Crystal record: Co4GeSn (P-6m2)

Co4GeSn was derived from Ru4GeSi (P-6m2; itself made from Ni2Si by substitution) by replacing Ru by Co, then replacing Si by Sn.

Method
The geometry is from PBE (420 eV cutoff) under symmetry constraints. Single-point runs followed with r2SCAN. Values from the machine-learned potential MACE-MPA-0 follow a separate relaxation.

Computing times, on virtual CPUs of a shared Intel Xeon (Granite Rapids) server
Method | k-points | One run
PBE | 11×11×8 | 94 s on 4 CPUs
r2SCAN | 11×11×8 | 3.4 min on 2 CPUs
MACE-MPA-0 | n/a | under 1 s on 1 CPU
One run is the wall time to compute the 6-atom cell from scratch, at fixed geometry with those k-points, plus any analysis of its bands, orbitals and charges, which differs between methods.

A machine-learned potential finds that this structure, once disturbed, distorts and gains at least 62 meV per atom. The density of states is a broadened average over interpolated bands, and can be 20% or more from the value at the Fermi level itself. Bulk Co4GeSn was computed with parallel spins. At its relaxed geometry under PBE, the lower of two antiparallel starts ends within 15 meV per magnetic atom, so the true order is left open.

Structure
The crystal is hexagonal (P-6m2). Its primitive cell in extended XYZ format, in Å:
6
Lattice="4.1632 0 0 -2.0816 3.6055 0 0 0 5.1175" pbc="T T T"
Sn 0 2.404 2.559
Ge 2.082 1.202 0
Co 0 2.404 0
Co 2.082 1.202 2.559
Co 0 0 1.231
Co 0 0 3.886

Properties
Property | Method and value
Formation energy (eV/atom) | PBE gives 0.101, MACE-MPA-0 gives 0.053
Spin moment per atom (μB) | PBE gives 0.39, r2SCAN gives 0.75
Volume per atom (Å³) | PBE gives 12.80, MACE-MPA-0 gives 12.71
Bulk modulus (GPa) | MACE-MPA-0 gives 182
Density of states at E_F (states/eV per atom) | PBE gives 1.43, r2SCAN gives 1.52

It has no band gap in PBE, and the states at the Fermi level are mainly Co d.

Stability
At 0 K, MACE-MPA-0 finds it unstable, with imaginary vibration at the zone centre (down to 89i cm⁻¹). In PBE it is unstable against its elements.